Relaxed structures: MgSc4Ir2Cu

One point defect at a time was put into MgSc4Ir2Cu: Sc vacancy (next to 1 Cu, 4 Ir, 3 Mg and 6 Sc); Cu vacancy; Cu-on-Ir antisite. The perfect cell has 32 atoms. Its lattice was held, and the atoms relaxed.

MgSc4Ir2Cu (R-3m), relaxed in r2SCAN:
{"group": "R-3m", "cell": {"a": 4.629, "c": 22.782}, "sites": [["Cu", "3b", 0, 0, 0.5], ["Ir", "6c", 0, 0, 0.2518], ["Mg", "3a", 0, 0, 0], ["Sc", "6c", 0, 0, 0.129], ["Sc", "6c", 0, 0, 0.3798]]}

MgSc4Ir2Cu (R-3m), relaxed in PBEsol:
{"group": "R-3m", "cell": {"a": 4.596, "c": 22.581}, "sites": [["Cu", "3b", 0, 0, 0.5], ["Ir", "6c", 0, 0, 0.2519], ["Mg", "3a", 0, 0, 0], ["Sc", "6c", 0, 0, 0.129], ["Sc", "6c", 0, 0, 0.3797]]}

A neutral Sc vacancy (next to 1 Cu, 4 Ir, 3 Mg and 6 Sc) in MgSc4Ir2Cu (R-3m), 32-atom cell, relaxed in r2SCAN:
{"group": "R3m", "cell": {"a": 9.258, "c": 22.782}, "sites": [["Cu", "3a", 0, 0, 0.5562], ["Cu", "9b", 0.0086, 0.5043, 0.5025], ["Ir", "3a", 0, 0, 0.247], ["Ir", "3a", 0, 0, 0.7511], ["Ir", "9b", 0.0046, 0.5023, 0.7484], ["Ir", "9b", 0.1708, 0.3416, 0.5842], ["Mg", "3a", 0, 0, 0.9943], ["Mg", "9b", 0.2194, 0.1097, 0.6511], ["Sc", "3a", 0, 0, 0.1275], ["Sc", "3a", 0, 0, 0.3745], ["Sc", "3a", 0, 0, 0.8713], ["Sc", "9b", 0.0016, 0.5008, 0.868], ["Sc", "9b", 0.0092, 0.5046, 0.125], ["Sc", "9b", 0.1716, 0.3432, 0.7165], ["Sc", "9b", 0.1724, 0.3448, 0.9569]]}

A neutral Sc vacancy (next to 1 Cu, 4 Ir, 3 Mg and 6 Sc) in MgSc4Ir2Cu (R-3m), 32-atom cell, relaxed in PBEsol:
{"group": "R3m", "cell": {"a": 9.191, "c": 22.581}, "sites": [["Cu", "3a", 0, 0, 0.4447], ["Cu", "9b", 0.1713, 0.3426, 0.8308], ["Ir", "3a", 0, 0, 0.2483], ["Ir", "3a", 0, 0, 0.7531], ["Ir", "9b", 0.0087, 0.5044, 0.7495], ["Ir", "9b", 0.1692, 0.3385, 0.5851], ["Mg", "3a", 0, 0, 0.0054], ["Mg", "9b", 0.1111, 0.2222, 0.3485], ["Sc", "3a", 0, 0, 0.1286], ["Sc", "3a", 0, 0, 0.6255], ["Sc", "3a", 0, 0, 0.8725], ["Sc", "9b", 0.0095, 0.5048, 0.6169], ["Sc", "9b", 0.0111, 0.5056, 0.3765], ["Sc", "9b", 0.1677, 0.3353, 0.4653], ["Sc", "9b", 0.1714, 0.3428, 0.2081]]}

A neutral Cu vacancy in MgSc4Ir2Cu (R-3m), 32-atom cell, relaxed in r2SCAN:
{"group": "R-3m", "cell": {"a": 9.258, "c": 22.782}, "sites": [["Cu", "9d", 0, 0.5, 0.5], ["Ir", "6c", 0, 0, 0.2512], ["Ir", "18h", 0.0026, 0.5013, 0.7477], ["Mg", "3a", 0, 0, 0], ["Mg", "9e", 0, 0.5, 0], ["Sc", "6c", 0, 0, 0.1291], ["Sc", "6c", 0, 0, 0.3848], ["Sc", "18h", 0.0023, 0.5012, 0.3797], ["Sc", "18h", 0.0042, 0.5021, 0.1298]]}

A neutral Cu vacancy in MgSc4Ir2Cu (R-3m), 32-atom cell, relaxed in PBEsol:
{"group": "R-3m", "cell": {"a": 9.191, "c": 22.581}, "sites": [["Cu", "9d", 0, 0.5, 0.5], ["Ir", "6c", 0, 0, 0.2513], ["Ir", "18h", 0.0032, 0.5016, 0.7477], ["Mg", "3a", 0, 0, 0], ["Mg", "9e", 0, 0.5, 0], ["Sc", "6c", 0, 0, 0.1291], ["Sc", "6c", 0, 0, 0.3851], ["Sc", "18h", 0.0022, 0.5011, 0.3795], ["Sc", "18h", 0.0042, 0.5021, 0.1298]]}

A neutral Cu-on-Ir antisite in MgSc4Ir2Cu (R-3m), 32-atom cell, relaxed in r2SCAN:
{"group": "R3m", "cell": {"a": 9.258, "c": 22.782}, "sites": [["Cu", "3a", 0, 0, 0.4979], ["Cu", "3a", 0, 0, 0.7404], ["Cu", "9b", 0.1684, 0.3368, 0.8351], ["Ir", "3a", 0, 0, 0.2526], ["Ir", "9b", 0.1669, 0.3338, 0.0818], ["Ir", "9b", 0.1674, 0.3348, 0.5854], ["Mg", "3a", 0, 0, 0.9996], ["Mg", "9b", 0.1674, 0.3348, 0.3333], ["Sc", "3a", 0, 0, 0.1293], ["Sc", "3a", 0, 0, 0.3788], ["Sc", "3a", 0, 0, 0.6174], ["Sc", "3a", 0, 0, 0.8705], ["Sc", "9b", 0.0011, 0.5006, 0.8713], ["Sc", "9b", 0.0026, 0.5013, 0.1296], ["Sc", "9b", 0.1667, 0.3334, 0.9541], ["Sc", "9b", 0.168, 0.336, 0.7139]]}

A neutral Cu-on-Ir antisite in MgSc4Ir2Cu (R-3m), 32-atom cell, relaxed in PBEsol:
{"group": "R3m", "cell": {"a": 9.191, "c": 22.581}, "sites": [["Cu", "3a", 0, 0, 0.2589], ["Cu", "3a", 0, 0, 0.5022], ["Cu", "9b", 0.0029, 0.5014, 0.4984], ["Ir", "3a", 0, 0, 0.7476], ["Ir", "9b", 0.0006, 0.5003, 0.2515], ["Ir", "9b", 0.0013, 0.5007, 0.7477], ["Mg", "3a", 0, 0, 0.0005], ["Mg", "9b", 0.0015, 0.5008, 0], ["Sc", "3a", 0, 0, 0.1295], ["Sc", "3a", 0, 0, 0.3824], ["Sc", "3a", 0, 0, 0.6214], ["Sc", "3a", 0, 0, 0.8707], ["Sc", "9b", 0.0003, 0.5001, 0.3792], ["Sc", "9b", 0.0026, 0.5013, 0.6196], ["Sc", "9b", 0.1672, 0.3344, 0.4621], ["Sc", "9b", 0.1679, 0.3357, 0.2037]]}
